Relaxed structures: Sb

The crystal structure of Sb was changed from Pm-3m to P21/m, P63/mmc, Im-3m or R-3m. The composition was held, and the atoms and the lattice relaxed within each structure's symmetry.

Sb (Pm-3m), unstable to distortion according to a learned potential, relaxed in r2SCAN+D4 (VASP):
{"group": "Pm-3m", "cell": {"a": 3.071}, "sites": [["Sb", "1a", 0, 0, 0]]}

Sb (P4/mmm), unstable to distortion according to a learned potential, relaxed in r2SCAN (VASP):
{"group": "P4/mmm", "cell": {"a": 3.09, "c": 3.085}, "sites": [["Sb", "1c", 0.5, 0.5, 0]]}

Sb (P4/mmm), unstable to distortion according to a learned potential, relaxed in r2SCAN+D4 (VASP):
{"group": "P4/mmm", "cell": {"a": 3.075, "c": 3.071}, "sites": [["Sb", "1c", 0.5, 0.5, 0]]}

Sb (P63/mmc), unstable to distortion according to a learned potential, relaxed in r2SCAN (VASP):
{"group": "P6_3/mmc", "cell": {"a": 4.124, "c": 4.043}, "sites": [["Sb", "2c", "1/3", "2/3", 0.25]]}

Sb (P63/mmc), unstable to distortion according to a learned potential, relaxed in r2SCAN+D4 (VASP):
{"group": "P6_3/mmc", "cell": {"a": 4.099, "c": 4.029}, "sites": [["Sb", "2c", "1/3", "2/3", 0.25]]}

Sb (Im-3m), unstable to distortion according to a learned potential, relaxed in PBE (VASP):
{"group": "Im-3m", "cell": {"a": 3.784}, "sites": [["Sb", "2a", 0, 0, 0]]}

Sb (Im-3m), unstable to distortion according to a learned potential, relaxed in r2SCAN+D4 (VASP):
{"group": "Im-3m", "cell": {"a": 3.753}, "sites": [["Sb", "2a", 0, 0, 0]]}

Sb (R-3m), relaxed in r2SCAN+D4 (VASP):
{"group": "R-3m", "cell": {"a": 4.332, "c": 11.355}, "sites": [["Sb", "6c", 0, 0, 0.2668]]}
